Relaxed structures: InGa3Al2As6

Biaxial strain was applied to InGa3Al2As6 in the (11-20) plane. Positive strain is tensile. Indices refer to the conventional cell of the ordered crystal (P3m1). The atoms and the rest of the lattice relaxed, so that the only stress is the imposed one.

InGa3Al2As6 (P3m1), -1% biaxial strain in the (11-20) plane, relaxed in r2SCAN (VASP):
{"group": "Cm", "cell": {"a": 6.938, "b": 4.071, "c": 19.86, "beta": 90.0}, "sites": [["Al", "2a", 0.0003, 0, 0.1699], ["Al", "2a", 0.3323, 0, 0.0068], ["As", "2a", 0.3355, 0, 0.2097], ["As", "2a", 0.3359, 0, 0.5369], ["As", "2a", 0.336, 0, 0.8845], ["As", "2a", 0.4971, 0.5, 0.0466], ["As", "2a", 0.4979, 0.5, 0.3734], ["As", "2a", 0.498, 0.5, 0.7003], ["Ga", "2a", 0.001, 0, 0.4968], ["Ga", "2a", 0.3328, 0, 0.333], ["Ga", "2a", 0.3329, 0, 0.6603], ["In", "2a", 0.0002, 0, 0.8321]]}

InGa3Al2As6 (P3m1), -1% biaxial strain in the (11-20) plane, relaxed in PBEsol (VASP):
{"group": "Cm", "cell": {"a": 6.933, "b": 4.071, "c": 19.831, "beta": 90.0}, "sites": [["Al", "2a", 0.0007, 0, 0.1701], ["Al", "2a", 0.3323, 0, 0.0067], ["As", "2a", 0.3351, 0, 0.5369], ["As", "2a", 0.3361, 0, 0.21], ["As", "2a", 0.3366, 0, 0.884], ["As", "2a", 0.4969, 0.5, 0.0465], ["As", "2a", 0.4978, 0.5, 0.7002], ["As", "2a", 0.4979, 0.5, 0.3735], ["Ga", "2a", 0.3329, 0, 0.6604], ["Ga", "2a", 0.333, 0, 0.3333], ["Ga", "2a", 0.5, 0.5, 0.4969], ["In", "2a", 0.0007, 0, 0.8317]]}

InGa3Al2As6 (P3m1), -0.5% biaxial strain in the (11-20) plane, relaxed in r2SCAN (VASP):
{"group": "Cm", "cell": {"a": 6.973, "b": 4.058, "c": 19.96, "beta": 90.0}, "sites": [["Al", "2a", 0.0001, 0, 0.1698], ["Al", "2a", 0.3328, 0, 0.0067], ["As", "2a", 0.3343, 0, 0.2098], ["As", "2a", 0.3345, 0, 0.8845], ["As", "2a", 0.3347, 0, 0.537], ["As", "2a", 0.4986, 0.5, 0.0467], ["As", "2a", 0.4991, 0.5, 0.3735], ["As", "2a", 0.4991, 0.5, 0.7004], ["Ga", "2a", 0.0006, 0, 0.4967], ["Ga", "2a", 0.3332, 0, 0.3329], ["Ga", "2a", 0.3333, 0, 0.6601], ["In", "2a", 0.5, 0.5, 0.832]]}

InGa3Al2As6 (P3m1), -0.5% biaxial strain in the (11-20) plane, relaxed in PBEsol (VASP):
{"group": "Cm", "cell": {"a": 6.968, "b": 4.056, "c": 19.932, "beta": 90.0}, "sites": [["Al", "2a", 0.0003, 0, 0.17], ["Al", "2a", 0.3329, 0, 0.0065], ["As", "2a", 0.3343, 0, 0.537], ["As", "2a", 0.3346, 0, 0.2101], ["As", "2a", 0.3349, 0, 0.884], ["As", "2a", 0.4986, 0.5, 0.0466], ["As", "2a", 0.4989, 0.5, 0.7003], ["As", "2a", 0.4989, 0.5, 0.3736], ["Ga", "2a", 0.0001, 0, 0.4968], ["Ga", "2a", 0.3331, 0, 0.6602], ["Ga", "2a", 0.3331, 0, 0.3332], ["In", "2a", 0.0003, 0, 0.8317]]}

InGa3Al2As6 (P3m1), +0.5% biaxial strain in the (11-20) plane, relaxed in r2SCAN (VASP):
{"group": "Cm", "cell": {"a": 7.043, "b": 4.034, "c": 20.161, "beta": 90.0}, "sites": [["Al", "2a", 0.0001, 0, 0.8304], ["Al", "2a", 0.1662, 0.5, 0.9936], ["As", "2a", 0.1676, 0.5, 0.79], ["As", "2a", 0.1677, 0.5, 0.1153], ["As", "2a", 0.1679, 0.5, 0.4628], ["As", "2a", 0.4987, 0.5, 0.9532], ["As", "2a", 0.499, 0.5, 0.2993], ["As", "2a", 0.4993, 0.5, 0.6263], ["Ga", "2a", 0.0005, 0, 0.5035], ["Ga", "2a", 0.1665, 0.5, 0.34], ["Ga", "2a", 0.1667, 0.5, 0.6673], ["In", "2a", 0.4999, 0.5, 0.168]]}

InGa3Al2As6 (P3m1), +0.5% biaxial strain in the (11-20) plane, relaxed in PBEsol (VASP):
{"group": "Cm", "cell": {"a": 7.038, "b": 4.03, "c": 20.132, "beta": 90.0}, "sites": [["Al", "2a", 0.0002, 0, 0.8302], ["Al", "2a", 0.1663, 0.5, 0.9937], ["As", "2a", 0.1676, 0.5, 0.4628], ["As", "2a", 0.1678, 0.5, 0.7897], ["As", "2a", 0.168, 0.5, 0.1159], ["As", "2a", 0.4988, 0.5, 0.9532], ["As", "2a", 0.499, 0.5, 0.6262], ["As", "2a", 0.499, 0.5, 0.2995], ["Ga", "2a", 0.0002, 0, 0.5034], ["Ga", "2a", 0.1664, 0.5, 0.6669], ["Ga", "2a", 0.1665, 0.5, 0.34], ["In", "2a", 0.0002, 0, 0.1684]]}

InGa3Al2As6 (P3m1), +1% biaxial strain in the (11-20) plane, relaxed in r2SCAN (VASP):
{"group": "Cm", "cell": {"a": 7.078, "b": 4.023, "c": 20.261, "beta": 90.0}, "sites": [["Al", "2a", 0.0002, 0, 0.8304], ["Al", "2a", 0.1659, 0.5, 0.9936], ["As", "2a", 0.1684, 0.5, 0.79], ["As", "2a", 0.1686, 0.5, 0.1153], ["As", "2a", 0.1687, 0.5, 0.4628], ["As", "2a", 0.4977, 0.5, 0.9531], ["As", "2a", 0.4981, 0.5, 0.2992], ["As", "2a", 0.4988, 0.5, 0.6263], ["Ga", "2a", 0.0008, 0, 0.5037], ["Ga", "2a", 0.1662, 0.5, 0.3401], ["Ga", "2a", 0.1669, 0.5, 0.6674], ["In", "2a", 0.4997, 0.5, 0.168]]}

InGa3Al2As6 (P3m1), +1% biaxial strain in the (11-20) plane, relaxed in PBEsol (VASP):
{"group": "Cm", "cell": {"a": 7.073, "b": 4.019, "c": 20.232, "beta": 90.0}, "sites": [["Al", "2a", 0.0004, 0, 0.8303], ["Al", "2a", 0.1661, 0.5, 0.9938], ["As", "2a", 0.1685, 0.5, 0.4627], ["As", "2a", 0.1688, 0.5, 0.7896], ["As", "2a", 0.1692, 0.5, 0.1158], ["As", "2a", 0.4977, 0.5, 0.9531], ["As", "2a", 0.4981, 0.5, 0.6261], ["As", "2a", 0.4981, 0.5, 0.2993], ["Ga", "2a", 0.0003, 0, 0.5035], ["Ga", "2a", 0.1662, 0.5, 0.667], ["Ga", "2a", 0.1663, 0.5, 0.34], ["In", "2a", 0.0002, 0, 0.1684]]}

InGa3Al2As6 (P3m1), +1% biaxial strain in the (11-20) plane, other dimensions held, relaxed in r2SCAN (VASP):
{"group": "Cm", "cell": {"a": 7.078, "b": 4.046, "c": 20.261, "beta": 90.0}, "sites": [["Al", "2a", 0.0001, 0, 0.8304], ["Al", "2a", 0.1662, 0.5, 0.9936], ["As", "2a", 0.1678, 0.5, 0.7901], ["As", "2a", 0.1679, 0.5, 0.1154], ["As", "2a", 0.1679, 0.5, 0.4628], ["As", "2a", 0.4986, 0.5, 0.9532], ["As", "2a", 0.4988, 0.5, 0.2992], ["As", "2a", 0.4993, 0.5, 0.6263], ["Ga", "2a", 0.0004, 0, 0.5036], ["Ga", "2a", 0.1664, 0.5, 0.34], ["Ga", "2a", 0.1668, 0.5, 0.6673], ["In", "2a", 0.4998, 0.5, 0.1679]]}

InGa3Al2As6 (P3m1), +1% biaxial strain in the (11-20) plane, other dimensions held, relaxed in PBEsol (VASP):
{"group": "Cm", "cell": {"a": 7.073, "b": 4.043, "c": 20.232, "beta": 90.0}, "sites": [["Al", "2a", 0.0002, 0, 0.8302], ["Al", "2a", 0.1663, 0.5, 0.9938], ["As", "2a", 0.1678, 0.5, 0.4627], ["As", "2a", 0.168, 0.5, 0.7897], ["As", "2a", 0.1683, 0.5, 0.1159], ["As", "2a", 0.4986, 0.5, 0.9532], ["As", "2a", 0.4988, 0.5, 0.6262], ["As", "2a", 0.4989, 0.5, 0.2994], ["Ga", "2a", 0.0002, 0, 0.5034], ["Ga", "2a", 0.1664, 0.5, 0.667], ["Ga", "2a", 0.1664, 0.5, 0.3399], ["In", "2a", 0.0001, 0, 0.1683]]}
